Relaxed structures: RuCo2NiSi8

A uniaxial stress strained RuCo2NiSi8 along [11-20]. Positive strain is tensile. The atoms and the rest of the lattice relaxed, so that the only stress is the imposed one.

RuCo2NiSi8 (R3m), unstable to distortion according to a learned potential, relaxed in r2SCAN (VASP):
{"group": "R3m", "cell": {"a": 3.776, "c": 38.35}, "sites": [["Co", "3a", 0, 0, 0.2466], ["Co", "3a", 0, 0, 0.4995], ["Ni", "3a", 0, 0, 0.7534], ["Ru", "3a", 0, 0, 0.001], ["Si", "3a", 0, 0, 0.065], ["Si", "3a", 0, 0, 0.187], ["Si", "3a", 0, 0, 0.3048], ["Si", "3a", 0, 0, 0.4407], ["Si", "3a", 0, 0, 0.5598], ["Si", "3a", 0, 0, 0.6929], ["Si", "3a", 0, 0, 0.8148], ["Si", "3a", 0, 0, 0.9343]]}

RuCo2NiSi8 (R3m), unstable to distortion according to a learned potential, relaxed in PBEsol (VASP):
{"group": "R3m", "cell": {"a": 3.779, "c": 38.261}, "sites": [["Co", "3a", 0, 0, 0.2467], ["Co", "3a", 0, 0, 0.4996], ["Ni", "3a", 0, 0, 0.7533], ["Ru", "3a", 0, 0, 0.0008], ["Si", "3a", 0, 0, 0.0649], ["Si", "3a", 0, 0, 0.187], ["Si", "3a", 0, 0, 0.3053], ["Si", "3a", 0, 0, 0.4406], ["Si", "3a", 0, 0, 0.5601], ["Si", "3a", 0, 0, 0.6925], ["Si", "3a", 0, 0, 0.8149], ["Si", "3a", 0, 0, 0.9343]]}

RuCo2NiSi8 (R3m), -1.5% uniaxial strain along [11-20], relaxed in r2SCAN (VASP):
{"group": "Cm", "cell": {"a": 6.597, "b": 3.72, "c": 12.984, "beta": 99.25}, "sites": [["Co", "2a", 0.2464, 0, 0.7399], ["Co", "2a", 0.4997, 0, 0.4986], ["Ni", "2a", 0.2535, 0.5, 0.2602], ["Ru", "2a", 0.0011, 0, 0.003], ["Si", "2a", 0.0578, 0.5, 0.679], ["Si", "2a", 0.0636, 0, 0.1948], ["Si", "2a", 0.1885, 0, 0.5612], ["Si", "2a", 0.196, 0.5, 0.0794], ["Si", "2a", 0.3016, 0, 0.914], ["Si", "2a", 0.3132, 0.5, 0.4441], ["Si", "2a", 0.4357, 0.5, 0.8032], ["Si", "2a", 0.4428, 0, 0.3227]]}

RuCo2NiSi8 (R3m), -1.5% uniaxial strain along [11-20], relaxed in PBEsol (VASP):
{"group": "Cm", "cell": {"a": 6.602, "b": 3.722, "c": 12.955, "beta": 99.3}, "sites": [["Co", "2a", 0.2464, 0, 0.7401], ["Co", "2a", 0.4998, 0, 0.4988], ["Ni", "2a", 0.2536, 0.5, 0.26], ["Ru", "2a", 0.0008, 0, 0.0025], ["Si", "2a", 0.0579, 0.5, 0.6797], ["Si", "2a", 0.0636, 0, 0.1945], ["Si", "2a", 0.1885, 0, 0.5612], ["Si", "2a", 0.1956, 0.5, 0.0781], ["Si", "2a", 0.302, 0, 0.9154], ["Si", "2a", 0.3133, 0.5, 0.4442], ["Si", "2a", 0.4356, 0.5, 0.8032], ["Si", "2a", 0.4428, 0, 0.3224]]}

RuCo2NiSi8 (R3m), -3% uniaxial strain along [11-20], relaxed in r2SCAN (VASP):
{"group": "Cm", "cell": {"a": 6.657, "b": 3.663, "c": 13.0, "beta": 98.82}, "sites": [["Co", "2a", 0.0001, 0.5, 0.4986], ["Co", "2a", 0.2462, 0, 0.74], ["Ni", "2a", 0.2537, 0.5, 0.26], ["Ru", "2a", 0.0009, 0, 0.0029], ["Si", "2a", 0.0554, 0.5, 0.6785], ["Si", "2a", 0.0618, 0, 0.1945], ["Si", "2a", 0.1907, 0, 0.5617], ["Si", "2a", 0.1986, 0.5, 0.0798], ["Si", "2a", 0.2987, 0, 0.9138], ["Si", "2a", 0.3115, 0.5, 0.4435], ["Si", "2a", 0.4374, 0.5, 0.8036], ["Si", "2a", 0.4451, 0, 0.3231]]}

RuCo2NiSi8 (R3m), -3% uniaxial strain along [11-20], relaxed in PBEsol (VASP):
{"group": "Cm", "cell": {"a": 6.662, "b": 3.666, "c": 12.972, "beta": 98.89}, "sites": [["Co", "2a", 0.0001, 0.5, 0.4989], ["Co", "2a", 0.2462, 0, 0.7402], ["Ni", "2a", 0.2538, 0.5, 0.2599], ["Ru", "2a", 0.0006, 0, 0.0024], ["Si", "2a", 0.0556, 0.5, 0.6792], ["Si", "2a", 0.0619, 0, 0.1941], ["Si", "2a", 0.1905, 0, 0.5616], ["Si", "2a", 0.1983, 0.5, 0.0785], ["Si", "2a", 0.299, 0, 0.9152], ["Si", "2a", 0.3116, 0.5, 0.4437], ["Si", "2a", 0.4372, 0.5, 0.8035], ["Si", "2a", 0.4451, 0, 0.3228]]}

RuCo2NiSi8 (R3m), -4.5% uniaxial strain along [11-20], relaxed in r2SCAN (VASP):
{"group": "Cm", "cell": {"a": 6.717, "b": 3.606, "c": 13.022, "beta": 98.39}, "sites": [["Co", "2a", 0.0006, 0.5, 0.4986], ["Co", "2a", 0.2464, 0, 0.7402], ["Ni", "2a", 0.2535, 0.5, 0.2598], ["Ru", "2a", 0.0005, 0, 0.0028], ["Si", "2a", 0.0531, 0.5, 0.6779], ["Si", "2a", 0.0595, 0, 0.1938], ["Si", "2a", 0.1932, 0, 0.5624], ["Si", "2a", 0.2009, 0.5, 0.08], ["Si", "2a", 0.296, 0, 0.9139], ["Si", "2a", 0.3094, 0.5, 0.4426], ["Si", "2a", 0.4397, 0.5, 0.8042], ["Si", "2a", 0.4473, 0, 0.3237]]}

RuCo2NiSi8 (R3m), -4.5% uniaxial strain along [11-20], relaxed in PBEsol (VASP):
{"group": "Cm", "cell": {"a": 6.723, "b": 3.609, "c": 13.002, "beta": 98.48}, "sites": [["Co", "2a", 0.0005, 0.5, 0.4989], ["Co", "2a", 0.2464, 0, 0.7404], ["Ni", "2a", 0.2536, 0.5, 0.2596], ["Ru", "2a", 0.0003, 0, 0.0023], ["Si", "2a", 0.0532, 0.5, 0.6786], ["Si", "2a", 0.0595, 0, 0.1935], ["Si", "2a", 0.1929, 0, 0.5623], ["Si", "2a", 0.2008, 0.5, 0.0789], ["Si", "2a", 0.2962, 0, 0.9151], ["Si", "2a", 0.3095, 0.5, 0.4428], ["Si", "2a", 0.4395, 0.5, 0.8042], ["Si", "2a", 0.4474, 0, 0.3234]]}

RuCo2NiSi8 (R3m), -4.5% uniaxial strain along [11-20], other dimensions held, relaxed in r2SCAN (VASP):
{"group": "Cm", "cell": {"a": 6.541, "b": 3.606, "c": 12.968, "beta": 99.68}, "sites": [["Co", "2a", 0.2459, 0, 0.7398], ["Co", "2a", 0.4995, 0, 0.4986], ["Ni", "2a", 0.2542, 0.5, 0.2601], ["Ru", "2a", 0.001, 0, 0.0027], ["Si", "2a", 0.0538, 0.5, 0.6776], ["Si", "2a", 0.0615, 0, 0.1943], ["Si", "2a", 0.1914, 0, 0.5622], ["Si", "2a", 0.2007, 0.5, 0.0815], ["Si", "2a", 0.2979, 0, 0.9128], ["Si", "2a", 0.3096, 0.5, 0.4426], ["Si", "2a", 0.4381, 0.5, 0.8038], ["Si", "2a", 0.4465, 0, 0.324]]}

RuCo2NiSi8 (R3m), -4.5% uniaxial strain along [11-20], other dimensions held, relaxed in PBEsol (VASP):
{"group": "Cm", "cell": {"a": 6.545, "b": 3.609, "c": 12.939, "beta": 99.71}, "sites": [["Co", "2a", 0.2459, 0, 0.74], ["Co", "2a", 0.4997, 0, 0.4988], ["Ni", "2a", 0.2541, 0.5, 0.26], ["Ru", "2a", 0.0008, 0, 0.0022], ["Si", "2a", 0.054, 0.5, 0.6783], ["Si", "2a", 0.0615, 0, 0.194], ["Si", "2a", 0.1912, 0, 0.5621], ["Si", "2a", 0.2004, 0.5, 0.0803], ["Si", "2a", 0.298, 0, 0.9142], ["Si", "2a", 0.3098, 0.5, 0.4427], ["Si", "2a", 0.438, 0.5, 0.8037], ["Si", "2a", 0.4464, 0, 0.3237]]}
